Computed properties of Ta3NbP4 (Pmm2)

This crystal was built from Ta3NbN4 (Pmm2; itself made from TaN by substitution) by replacing N by P.

How was it computed?
We optimised the atoms and lattice with plane-wave PBE in GPAW, keeping the symmetry. For comparison we relaxed it with the machine-learned potential PET-OMat-S.

Computing times, on virtual CPUs of a shared server
Method | k-points | One run
PBE (GPAW) | 10×5×6 | 2.9 min on 6 CPUs
SCAN (VASP) | 10×5×6 | not given
PET-OMat-S | n/a | under 1 s on 1 CPU
One run is the wall time to compute the 8-atom cell from scratch, at fixed geometry with those k-points, plus any analysis of its bands, orbitals and charges, which differs between methods.

The density of states is a broadened average over interpolated bands, and can be 20% or more from the value at the Fermi level itself. The formation energy's elemental references include orthorhombic P.

What does the calculation predict?
Property | PBE | PET-OMat-S
Formation energy (eV/atom) | −0.978 | −0.940
Volume per atom (Å³) | 15.98 | 16.01
Bulk modulus (GPa) | n/a | 196
Density of states at E_F (states/eV per atom) | 0.18 | n/a

It has no band gap in PBE, and the states at the Fermi level are mainly Ta d and Nb d.

What is known of its stability?
At 0 K, PET-OMat-S finds no imaginary vibration in a supercell of 16 atoms.

Where are the atoms?
{"space_group": "Pmm2 (No. 25)", "abc_angstrom": [3.325, 6.675, 5.761], "angles": [90, 90, 90], "sites": [["P", "2h", 0.5, 0.2505, 0.8331], ["P", "2g", 0, 0.25, 0.3335], ["Nb", "1d", 0.5, 0.5, 0.4993], ["Ta", "1a", 0, 0, 0.9999], ["Ta", "1b", 0, 0.5, 0.0008], ["Ta", "1c", 0.5, 0, 0.5002]]}